Relaxed structures: LuTaO4

The Lu and Ta atoms of LuTaO4 were arranged in different patterns on the sites that they share. All patterns used one cell of 24 atoms with 8 of these sites, and the atoms and the lattice relaxed.

LuTaO4 (Pnc2), relaxed in PBE:
{"group": "Pnc2", "cell": {"a": 5.295, "b": 4.996, "c": 5.825}, "sites": [["Lu", "2a", 0, 0, 0.811], ["O", "4c", 0.1959, 0.6968, 0.6082], ["O", "4c", 0.346, 0.2487, 0.8927], ["Ta", "2b", 0.5, 0, 0.1872]]}
